Orthorhombic PbSrHfTiO6 from first principles

PbSrHfTiO6 was built from BaSrTi2O6 (Cm; itself made from BaTiO3 by substitution) by replacing 50% of the Ti by Hf in an ordered pattern, then replacing Ba by Pb.

Structure relaxed by PBEsol in our DFT code. Also run on that structure: G0W0@PBE (VASP) and LDA+U (VASP; U = 3 eV on Ti d). Relaxed separately: the machine-learned potential SevenNet-l3i5.

Computing times, on virtual CPUs of a shared Intel Xeon (Granite Rapids) server
Method | k-points | One run
PBEsol (our DFT code) | 4×4×6 | 28 s on 1 CPU
LDA+U (VASP) | 4×4×6 | not given
HSE06 (VASP) | 2×2×3 | not given
G0W0@PBE (VASP) | 2×2×3 | not given
SevenNet-l3i5 | n/a | under 1 s on 1 CPU
One run is the wall time to compute the 10-atom cell from scratch, at fixed geometry with those k-points, plus any analysis of its bands, orbitals and charges, which differs between methods.

The G0W0@PBE gap is rough, as its k-mesh is coarse. Spin-orbit coupling is left out of the properties listed below, though the crystal holds Pb.

data_PbSrHfTiO6
_symmetry_space_group_name_H-M 'Pmm2'
_symmetry_Int_Tables_number 25
_cell_length_a 5.616
_cell_length_b 5.639
_cell_length_c 4.154
_cell_angle_alpha 90
_cell_angle_beta 90
_cell_angle_gamma 90
loop_
_atom_site_label
_atom_site_fract_x
_atom_site_fract_y
_atom_site_fract_z
O1 0.2549 0.2394 0.54
O2 0 0.5 0.0096
O3 0.5 0 0.0373
Hf1 0 0.5 0.4907
Ti1 0.5 0 0.4656
Sr1 0 0 0.9591
Pb1 0.5 0.5 0.9178

Sr has 8 O at 2.63 to 2.83 Å; Hf has 6 O at 2.00 to 2.16 Å; Ti has 6 O at 1.78 to 2.37 Å.

At 0 K, PBEsol finds it unstable against strain.

Property | Method and value
Band gap (eV) | PBEsol gives 2.40, G0W0@PBE gives 4.32, LDA+U gives 2.64
Formation energy (eV/atom) | PBEsol gives −2.890, SevenNet-l3i5 gives −2.843
Volume per atom (Å³) | PBEsol gives 13.15, SevenNet-l3i5 gives 13.64
Harmonic-mean hole mass (m_e) | PBEsol gives 0.54, LDA+U gives 0.55
Highest TO phonon at Γ (cm⁻¹) | PBEsol gives 794, SevenNet-l3i5 gives 757

In PBEsol the gap is indirect; the valence edge is mainly O p and Pb s; the conduction edge is mainly Ti d.